Relaxed structures: ZrTa5Al2C4

In ZrTa5Al2C4, one Ta atom in 20 (site 3 of 3) was replaced by Ti or V. All runs used one cell of 48 atoms, in which the atoms and the lattice relaxed.

ZrTa5Al2C4 (P-3m1), relaxed in r2SCAN (our DFT code):
{"group": "P-3m1", "cell": {"a": 3.124, "c": 19.238}, "sites": [["Al", "2c", 0, 0, 0.2525], ["C", "2d", "1/3", "2/3", 0.5677], ["C", "2d", "1/3", "2/3", 0.924], ["Ta", "1b", 0, 0, 0.5], ["Ta", "2d", "1/3", "2/3", 0.1377], ["Ta", "2d", "1/3", "2/3", 0.3673], ["Zr", "1a", 0, 0, 0]]}

ZrTa5Al2C4 (P-3m1), relaxed in PBEsol (our DFT code):
{"group": "P-3m1", "cell": {"a": 3.11, "c": 19.14}, "sites": [["Al", "2c", 0, 0, 0.2524], ["C", "2d", "1/3", "2/3", 0.5679], ["C", "2d", "1/3", "2/3", 0.9243], ["Ta", "1b", 0, 0, 0.5], ["Ta", "2d", "1/3", "2/3", 0.1372], ["Ta", "2d", "1/3", "2/3", 0.3677], ["Zr", "1a", 0, 0, 0]]}

ZrTa5Al2C4 (P-3m1), relaxed in optPBE-vdW (VASP):
{"group": "P-3m1", "cell": {"a": 3.149, "c": 19.303}, "sites": [["Al", "2c", 0, 0, 0.2524], ["C", "2d", "1/3", "2/3", 0.568], ["C", "2d", "1/3", "2/3", 0.9242], ["Ta", "1b", 0, 0, 0.5], ["Ta", "2d", "1/3", "2/3", 0.1377], ["Ta", "2d", "1/3", "2/3", 0.367], ["Zr", "1a", 0, 0, 0]]}

ZrTa5Al2C4 (P-3m1), relaxed in HSE06 (our DFT code):
{"group": "P-3m1", "cell": {"a": 3.116, "c": 19.202}, "sites": [["Al", "2c", 0, 0, 0.2524], ["C", "2d", "1/3", "2/3", 0.5675], ["C", "2d", "1/3", "2/3", 0.9245], ["Ta", "1b", 0, 0, 0.5], ["Ta", "2d", "1/3", "2/3", 0.1373], ["Ta", "2d", "1/3", "2/3", 0.3675], ["Zr", "1a", 0, 0, 0]]}

Ti substituting for Ta (site 3 of 3) in ZrTa5Al2C4 (P-3m1), 1 in 20, relaxed in r2SCAN (our DFT code):
{"group": "P-3m1", "cell": {"a": 6.252, "c": 19.171}, "sites": [["Al", "2c", 0, 0, 0.2532], ["Al", "6i", 0.0005, 0.5002, 0.7467], ["C", "2d", "1/3", "2/3", 0.568], ["C", "2d", "1/3", "2/3", 0.9237], ["C", "6i", 0.1657, 0.3314, 0.4325], ["C", "6i", 0.1667, 0.3334, 0.0763], ["Ta", "2d", "1/3", "2/3", 0.1382], ["Ta", "2d", "1/3", "2/3", 0.3679], ["Ta", "3f", 0, 0.5, 0.5], ["Ta", "6i", 0.1661, 0.3322, 0.6314], ["Ta", "6i", 0.1667, 0.3333, 0.8619], ["Ti", "1b", 0, 0, 0.5], ["Zr", "1a", 0, 0, 0], ["Zr", "3e", 0, 0.5, 0]]}

Ti substituting for Ta (site 3 of 3) in ZrTa5Al2C4 (P-3m1), 1 in 20, relaxed in PBEsol (our DFT code):
{"group": "P-3m1", "cell": {"a": 6.222, "c": 19.082}, "sites": [["Al", "2c", 0, 0, 0.253], ["Al", "6i", 0.0002, 0.5001, 0.7468], ["C", "2d", "1/3", "2/3", 0.5681], ["C", "2d", "1/3", "2/3", 0.9241], ["C", "6i", 0.1655, 0.331, 0.4325], ["C", "6i", 0.1667, 0.3334, 0.0759], ["Ta", "2d", "1/3", "2/3", 0.1376], ["Ta", "2d", "1/3", "2/3", 0.3684], ["Ta", "3f", 0, 0.5, 0.5], ["Ta", "6i", 0.1661, 0.3322, 0.6312], ["Ta", "6i", 0.1667, 0.3333, 0.8624], ["Ti", "1b", 0, 0, 0.5], ["Zr", "1a", 0, 0, 0], ["Zr", "3e", 0, 0.5, 0]]}

Ti substituting for Ta (site 3 of 3) in ZrTa5Al2C4 (P-3m1), 1 in 20, relaxed in optPBE-vdW (VASP):
{"group": "P-3m1", "cell": {"a": 6.3, "c": 19.241}, "sites": [["Al", "2c", 0, 0, 0.253], ["Al", "6i", 0.0005, 0.5002, 0.7469], ["C", "2d", "1/3", "2/3", 0.5682], ["C", "2d", "1/3", "2/3", 0.924], ["C", "6i", 0.1656, 0.3312, 0.4323], ["C", "6i", 0.1667, 0.3334, 0.0761], ["Ta", "2d", "1/3", "2/3", 0.1382], ["Ta", "2d", "1/3", "2/3", 0.3676], ["Ta", "3f", 0, 0.5, 0.5], ["Ta", "6i", 0.1661, 0.3322, 0.6317], ["Ta", "6i", 0.1667, 0.3333, 0.8619], ["Ti", "1b", 0, 0, 0.5], ["Zr", "1a", 0, 0, 0], ["Zr", "3e", 0, 0.5, 0]]}

Ti substituting for Ta (site 3 of 3) in ZrTa5Al2C4 (P-3m1), 1 in 20, relaxed in HSE06 (our DFT code):
{"group": "P-3m1", "cell": {"a": 6.235, "c": 19.133}, "sites": [["Al", "2c", 0, 0, 0.253], ["Al", "6i", 0.0003, 0.5001, 0.7468], ["C", "2d", "1/3", "2/3", 0.5678], ["C", "2d", "1/3", "2/3", 0.9242], ["C", "6i", 0.1654, 0.3308, 0.4327], ["C", "6i", 0.1667, 0.3334, 0.0758], ["Ta", "2d", "1/3", "2/3", 0.1378], ["Ta", "2d", "1/3", "2/3", 0.3681], ["Ta", "3f", 0, 0.5, 0.5], ["Ta", "6i", 0.1661, 0.3323, 0.6313], ["Ta", "6i", 0.1667, 0.3333, 0.8623], ["Ti", "1b", 0, 0, 0.5], ["Zr", "1a", 0, 0, 0], ["Zr", "3e", 0, 0.5, 0]]}

V substituting for Ta (site 3 of 3) in ZrTa5Al2C4 (P-3m1), 1 in 20, relaxed in r2SCAN (our DFT code):
{"group": "P-3m1", "cell": {"a": 6.241, "c": 19.172}, "sites": [["Al", "2c", 0, 0, 0.2534], ["Al", "6i", 0.0002, 0.5001, 0.2536], ["C", "2d", "1/3", "2/3", 0.5675], ["C", "2d", "1/3", "2/3", 0.9237], ["C", "6i", 0.1642, 0.3284, 0.4335], ["C", "6i", 0.1667, 0.3333, 0.0763], ["Ta", "2d", "1/3", "2/3", 0.1384], ["Ta", "2d", "1/3", "2/3", 0.3691], ["Ta", "3f", 0, 0.5, 0.5], ["Ta", "6i", 0.1657, 0.3314, 0.631], ["Ta", "6i", 0.1666, 0.3333, 0.8616], ["V", "1b", 0, 0, 0.5], ["Zr", "1a", 0, 0, 0], ["Zr", "3e", 0, 0.5, 0]]}

V substituting for Ta (site 3 of 3) in ZrTa5Al2C4 (P-3m1), 1 in 20, relaxed in PBEsol (our DFT code):
{"group": "P-3m1", "cell": {"a": 6.21, "c": 19.088}, "sites": [["Al", "2c", 0, 0, 0.2533], ["Al", "6i", 0.0004, 0.5002, 0.2535], ["C", "2d", "1/3", "2/3", 0.5676], ["C", "2d", "1/3", "2/3", 0.924], ["C", "6i", 0.1638, 0.3275, 0.4335], ["C", "6i", 0.1667, 0.3333, 0.076], ["Ta", "2d", "1/3", "2/3", 0.1378], ["Ta", "2d", "1/3", "2/3", 0.3696], ["Ta", "3f", 0, 0.5, 0.5], ["Ta", "6i", 0.1658, 0.3315, 0.6307], ["Ta", "6i", 0.1667, 0.3333, 0.8622], ["V", "1b", 0, 0, 0.5], ["Zr", "1a", 0, 0, 0], ["Zr", "3e", 0, 0.5, 0]]}

V substituting for Ta (site 3 of 3) in ZrTa5Al2C4 (P-3m1), 1 in 20, relaxed in optPBE-vdW (VASP):
{"group": "P-3m1", "cell": {"a": 6.289, "c": 19.245}, "sites": [["Al", "2c", 0, 0, 0.2532], ["Al", "6i", 0, 0.5, 0.2534], ["C", "2d", "1/3", "2/3", 0.5677], ["C", "2d", "1/3", "2/3", 0.9239], ["C", "6i", 0.1641, 0.3282, 0.4333], ["C", "6i", 0.1667, 0.3333, 0.0761], ["Ta", "2d", "1/3", "2/3", 0.1384], ["Ta", "2d", "1/3", "2/3", 0.3687], ["Ta", "3f", 0, 0.5, 0.5], ["Ta", "6i", 0.1657, 0.3314, 0.6313], ["Ta", "6i", 0.1667, 0.3333, 0.8617], ["V", "1b", 0, 0, 0.5], ["Zr", "1a", 0, 0, 0], ["Zr", "3e", 0, 0.5, 0]]}

V substituting for Ta (site 3 of 3) in ZrTa5Al2C4 (P-3m1), 1 in 20, relaxed in HSE06 (our DFT code):
{"group": "P-3m1", "cell": {"a": 6.222, "c": 19.138}, "sites": [["Al", "2c", 0, 0, 0.2533], ["Al", "6i", 0.0005, 0.5002, 0.2535], ["C", "2d", "1/3", "2/3", 0.5673], ["C", "2d", "1/3", "2/3", 0.9242], ["C", "6i", 0.1638, 0.3276, 0.4338], ["C", "6i", 0.1666, 0.3333, 0.0758], ["Ta", "2d", "1/3", "2/3", 0.1379], ["Ta", "2d", "1/3", "2/3", 0.3694], ["Ta", "3f", 0, 0.5, 0.5], ["Ta", "6i", 0.1657, 0.3313, 0.6309], ["Ta", "6i", 0.1667, 0.3333, 0.862], ["V", "1b", 0, 0, 0.5], ["Zr", "1a", 0, 0, 0], ["Zr", "3e", 0, 0.5, 0]]}
